Trigonal BaHfSbBi from first principles

The starting structure is that of YBi (Fm-3m), with Y replaced by equal parts of Ba and Hf and half of the Bi replaced by Sb in one ordered arrangement.

Quantum ESPRESSO relaxed the cell in PBE, with GBRV 1.5 ultrasoft PBE pseudopotentials, cutoffs of 45 Ry for the orbitals and 360 Ry for the density, and Gaussian smearing of 0.1 eV. A copy was also relaxed with the machine-learned potential PET-OMat-S.

Computing times, on virtual CPUs of a shared server
Method | k-points | One run
PBE (Quantum ESPRESSO) | 10×10×10 | 77 s on 8 CPUs
PET-OMat-S | n/a | under 1 s on 1 CPU
One run is the wall time to compute the 4-atom cell from scratch, at fixed geometry with those k-points, plus any analysis of its bands, orbitals and charges, which differs between methods.

The density of states is a broadened average over interpolated bands, and can be 20% or more from the value at the Fermi level itself. The Fermi velocity is from interpolated bands, which at times puts it 10 to 20% too low.

Property | PBE | PET-OMat-S
Formation energy (eV/atom) | −0.621 | −0.576
Volume per atom (Å³) | 33.41 | 33.53
Bulk modulus (GPa) | n/a | 47
Density of states at E_F (states/eV per atom) | 0.24 | n/a
Mean Fermi velocity (10⁵ m/s) | 5.6 | n/a

It has no band gap in PBE.

At 0 K, PET-OMat-S finds no imaginary vibration in a supercell of 16 atoms.

data_BaHfSbBi
_symmetry_space_group_name_H-M 'R3m'
_symmetry_Int_Tables_number 160
_cell_length_a 4.405
_cell_length_b 4.405
_cell_length_c 23.856
_cell_angle_alpha 90
_cell_angle_beta 90
_cell_angle_gamma 120
loop_
_atom_site_label
_atom_site_fract_x
_atom_site_fract_y
_atom_site_fract_z
Sb1 0 0 0.0168
Ba1 0 0 0.2519
Hf1 0 0 0.7474
Bi1 0 0 0.4839